Crystal record: Ta4CuNi2 (Cmmm)

This crystal was modelled from Ta4Cu3 (P6/mmm) by replacing 66.7% of the Cu by Ni in an ordered pattern.

The geometry is from r2SCAN (500 eV cutoff) under symmetry constraints. Values from the hybrid HSE06, PBEsol and the machine-learned potential SevenNet-l3i5 follow a separate relaxation.

Computing times, on virtual CPUs of a shared AMD EPYC server
Method | k-points | One run
r2SCAN | 9×9×8 | 76 s on 1 CPU
PBEsol | 9×9×8 | 52 s on 1 CPU
r2SCAN (second run) | 9×9×8 | 43 s on 1 CPU
HSE06 | 7×7×7 | 38 s on 6 CPUs
HSEsol | 7×7×7 | 44 s on 6 CPUs
SevenNet-l3i5 | n/a | under 1 s on 1 CPU
One run is the wall time to compute the 7-atom cell from scratch, at fixed geometry with those k-points, plus any analysis of its bands, orbitals and charges, which differs between methods.

The properties listed below are for a state with no moment on Ni. HSE06 tends to make a metal's bands too wide and its moments too large, so a GGA is often nearer to measurement. The density of states is a broadened average over interpolated bands, and can be 20% or more from the value at the Fermi level itself.

Property | r2SCAN | HSE06 | PBEsol | SevenNet-l3i5
Formation energy (eV/atom) | −0.114 | −0.047 | −0.132 | −0.145
Volume per atom (Å³) | 14.74 | 14.80 | 14.51 | 15.00
Bulk modulus (GPa) | n/a | 213 | 221 | 218
Density of states within 0.4 eV of E_F (states/eV per atom) | 0.88 | 0.68 | 0.92 | n/a
Shear modulus (GPa) | n/a | 110 | 114 | 62
Debye temperature from elasticity (K) | n/a | 372 | 378 | 284

It has no band gap in r2SCAN, and the states at the Fermi level are mainly Ta d and Ni d. It has none in HSE06 or HSEsol either. The force field EAM disagrees on the bulk modulus, giving 137 GPa.

At 0 K, r2SCAN finds no imaginary vibration at the zone centre. Its r2SCAN energy of mixing from Ta4Cu3 and Ta4Ni3 in the P6/mmm structure is +16 meV/atom.

{"space_group": "Cmmm (No. 65)", "abc_angstrom": [4.891, 8.438, 5.001], "angles": [90, 90, 90], "sites": [["Ni", "4f", 0.25, 0.25, 0.5], ["Cu", "2c", 0, 0.5, 0.5], ["Ta", "4i", 0, 0.3327, 0], ["Ta", "4k", 0, 0, 0.2457]]}